Crystal record: Ta2NbGaN (Cmc21)

This crystal was derived from Ta3GaN (Cmcm) by replacing 33.3% of the Ta by Nb in an ordered pattern.

The geometry is from r2SCAN (500 eV cutoff) under symmetry constraints. Values from the hybrid HSE06 and the machine-learned potential PET-OMat-S follow a separate relaxation.

Computing times, on virtual CPUs of a shared AMD EPYC server
Method | k-points | One run
r2SCAN | 11×11×4 | 2.4 min on 1 CPU
r2SCAN+SOC | 11×11×4 | 3.3 min on 4 CPUs
HSE06 | 10×10×4 | 97 s on 8 CPUs
PET-OMat-S | n/a | under 1 s on 1 CPU
PBEsol+DMFT (w2dynamics) | 12×12×4 | not given
One run is the wall time to compute the 10-atom cell from scratch, at fixed geometry with those k-points, plus any analysis of its bands, orbitals and charges, which differs between methods. DMFT's k-points and times are for primitive cells, which can have fewer atoms, and one run covers its bands and all the iterations of its loop.

HSE06 tends to make a metal's bands too wide and its moments too large, so a GGA is often nearer to measurement. The density of states is a broadened average over interpolated bands, and can be 20% or more from the value at the Fermi level itself.

The crystal is orthorhombic, Cmc21 (No. 36), with a = 3.287 Å, b = 10.570 Å, c = 8.258 Å. Its sites are N 4a (0, 0.0022, 0.500); Ga 4a (0, 0.2573, 0.250); Ta 4a (0, 0.0469, 3/4), 4a (0, 0.6346, 0.449); Nb 4a (0, 0.6352, 0.051).

Property | r2SCAN | HSE06 | PET-OMat-S
Formation energy (eV/atom) | −0.754 | −0.764 | −0.666
Volume per atom (Å³) | 14.35 | 14.27 | 14.68
Bulk modulus (GPa) | 236 | n/a | 201
Density of states within 0.4 eV of E_F (states/eV per atom) | 0.40 | 0.34 | n/a
Shear modulus (GPa) | 106 | n/a | 79
Debye temperature from elasticity (K) | 400 | n/a | 346

It has no band gap in r2SCAN, and the states at the Fermi level are mainly Ta d and Nb d. It has none in HSE06 either. Dynamical mean-field theory (PBEsol+DMFT in w2dynamics; U = 3.1 eV and J = 0.48 eV on Nb d; a static U of 6 eV on N p) describes the paramagnet at 600 K. Such results depend on U and J, and some true Mott insulators stay metals. The paramagnet is a Fermi liquid. It has a mass enhancement of 1.0 and no large unscreened d moment.

At 0 K, PBEsol in a DFT program finds no imaginary vibration at the zone centre. Its r2SCAN energy of mixing from Ta3GaN and Nb3GaN in the Cmcm structure is −6 meV/atom.